Crystal record: CaYCo4O7 (C2)

The starting structure is that of BaHoFe4O7 (I-4), with Fe replaced by Co, Ho replaced by Y, and Ba replaced by Ca.

Method
VASP relaxed the atoms and the lattice in PBE+U, with PBE PAW potentials (O, Ca_pv, Co, Y_sv), a 520 eV cutoff, Gaussian smearing of 0.05 eV, U = 3.32 eV on Co d and 4×4×3 k-points along the computed cell's own vectors. r2SCAN was run once at that geometry, with no U, from the same starting spins. The spins are collinear and spin–orbit coupling is left out, so no moment has an orbital part. An atom's moment is the part within a sphere round it, so the atoms' moments needn't add up to the cell's. In a test, such moments on V to Ni lay typically 0.2 to 0.4 μB from measured ordered moments. In a test, a search of spin orders like the one below ended with antiparallel spins for three in four known antiferromagnets, and with parallel ones for seven in eight ferromagnets.

Computing times, on virtual CPUs of a shared Intel Xeon server
Method | k-points | Work | Runs | Total CPU time
PBE+U (VASP) | 4×4×3 | 1 cell of 26 atoms, relaxed | 18 | 40 h
r2SCAN (VASP) | 4×4×3 | 1 cell of 26 atoms, fixed geometry | 1 | 2.6 h
A total includes any relaxation, mostly from another method's geometry, and further runs for band edges, spin states, other properties or references, whose cells and meshes can differ.

A machine-learned potential finds that the relaxed structure, once disturbed, distorts and gains about 15 meV per atom or more. The relaxed crystal lies within 0.1 Å of the higher symmetry I-4. In a test of crystals so near a higher symmetry, about one in twenty had stopped over 1 meV per atom short of its minimum. The PBE+U formation energy is against the pure elements, each relaxed by the same method but with no U on Co. It includes the fitted corrections of Wang et al. (2021) that the Materials Project uses: −0.687 eV for each O and −1.638 eV for each Co. In a test on known compounds, such values lay typically 0.05 eV per atom from measured enthalpies, and over 0.18 in one case of ten. It doesn't show whether the crystal is stable against other compounds.

Results
Property | Method and value
Net spin moment of the 26-atom cell | PBE+U gives 0.00 μB, r2SCAN gives 0.00 μB
Formation energy | PBE+U gives −2.079 eV/atom
Volume | PBE+U gives 12.91 Å³ per atom

In PBE+U the state given has antiparallel spins that cancel, and a gap at the computed k-points. Its spins started with sizes of 0.6 μB on Co. The cell was doubled to hold this order. The crystal was first relaxed from a start with parallel spins, and two other patterns of signs were then tried at that geometry. The lower lay 83 meV per atom of Co below the first state, so it was relaxed in its turn and is the one given. The first had parallel spins, with a net moment of 22.00 μB for this cell. An order that wasn't tried may lie lower. The relaxation kept the symmetry of the atoms and their starting spins. Any distortions of under 0.02 Å were then averaged out. The crystal started in the space group I-4 and ended in C2. That change may belong to this one state at 0 K, and need not be seen in a sample.

Structure
The crystal is monoclinic (C2). Its 26-atom cell in fractional coordinates:
a, b, c = 6.206, 6.206, 8.717 Å; α, β, γ = 89.51°, 90.49°, 89.88°
O 0.7051 0.2089 0.5705
O 0.7089 0.2051 0.9295
O 0.1115 0.964 0.7526
O 0.464 0.6115 0.7474
O 0.2609 0.2609 0
O 0.7443 0.7443 0
O 0.001 0.501 0.75
O 0.2051 0.7089 0.0705
O 0.2089 0.7051 0.4295
O 0.6115 0.464 0.2526
O 0.964 0.1115 0.2474
O 0.7609 0.7609 0.5
O 0.2443 0.2443 0.5
O 0.501 0.001 0.25
Ca 0.5006 0.0006 0.75
Ca 0.0006 0.5006 0.25
Co 0.723 0.5094 0.8587
Co 0.0094 0.223 0.6413
Co 0.2438 0.5287 0.8914
Co 0.0287 0.7438 0.6086
Co 0.223 0.0094 0.3587
Co 0.5094 0.723 0.1413
Co 0.7438 0.0287 0.3914
Co 0.5287 0.2438 0.1086
Y 0.9988 0.9988 0
Y 0.4988 0.4988 0.5

Spin moments in μB, in the same order of atoms:
PBE+U: 0.14 0.14 −0.05 −0.05 0.00 0.00 −0.10 −0.14 −0.14 0.05 0.05 0.00 0.00 0.10 0.00 0.00 2.58 2.58 −2.77 −2.77 −2.58 −2.58 2.77 2.77 0.00 0.00
r2SCAN: 0.18 0.18 −0.02 −0.02 0.00 0.00 −0.06 −0.18 −0.18 0.02 0.02 0.00 0.00 0.06 0.00 0.00 2.56 2.56 −2.68 −2.68 −2.56 −2.56 2.67 2.67 0.00 0.00